Computed properties of CsRbSe6 (P1)

CsRbSe6 was derived from CsS3 (P-1) by replacing S by Se, then replacing 50% of the Cs by Rb in an ordered pattern.

How was it computed?
The geometry is from HSE06 (VASP, 450 eV cutoff). Single-point runs followed with G0W0@r2SCAN (VASP).

Computing times, on virtual CPUs of a shared Intel Xeon server
Method | k-points | One run
HSE06 (VASP) | 3×2×1 | 5.8 min on 6 CPUs
r2SCAN (VASP) | 6×3×2 | 5.1 min on 8 CPUs
MS-B86bl (VASP) | 6×3×2 | 6.8 min on 4 CPUs
HSEsol (VASP) | 3×2×1 | 3.3 min on 8 CPUs
G0W0@r2SCAN (VASP) | 3×2×1 | 22 min on 16 CPUs
evGW@r2SCAN (VASP) | 3×2×1 | 27 min on 16 CPUs
One run is the wall time to compute the 16-atom cell from scratch, at fixed geometry with those k-points, plus any analysis of its bands, orbitals and charges, which differs between methods. Semilocal runs correct the energies, forces and stresses of HSE06 (VASP) for a coarse k-mesh, and a single run's time leaves them out.

The G0W0@r2SCAN gap is rough, as its basis and k-mesh aren't fully converged. The HSE06 k-mesh is coarse, which can put its gap about 0.1 eV off.

Where are the atoms?
The crystal is triclinic (P1). Its primitive cell in extended XYZ format, in Å:
16
Lattice="0.5066 0.033 -4.9259 0.4119 10.1768 -0.2835 11.7285 0.2862 -0.132" pbc="T T T"
Se 8.457 0.36 -0.749
Se 4.183 10.166 -4.561
Se 1.88 2.288 -1.898
Se 10.764 8.216 -3.453
Se 10.962 10.022 -1.958
Se 1.657 0.48 -3.391
Se 10.109 6.295 -2.311
Se 2.632 4.137 -3.092
Se 8.005 3.789 -2.369
Se 4.665 6.697 -2.979
Se 7.246 1.57 -2.337
Se 5.354 8.939 -2.955
Rb 4.944 3.49 -0.345
Rb 10.904 3.595 -4.458
Cs 7.698 6.996 -5.051
Cs 1.717 6.927 -0.825

What does the calculation predict?
Property | HSE06 | G0W0@r2SCAN
Band gap (eV) | 1.98 | 2.46
Formation energy (eV/atom) | −0.584 | n/a
Volume per atom (Å³) | 36.66 | n/a

In HSE06 the conduction edge is mainly Se p. evGW@r2SCAN tends to overestimate gaps. The self-consistent evGW@r2SCAN in the program VASP gives a band gap of 2.89 eV. PBEsol in the program VASP disagrees on the band gap, giving 0.68 eV. Local-orbital PBEsol in the program SIESTA disagrees on the band gap, giving 1.14 eV.

What is known of its stability?
At 0 K, the machine-learned potential PET-OMat-S finds a vibration that is very soft or unstable.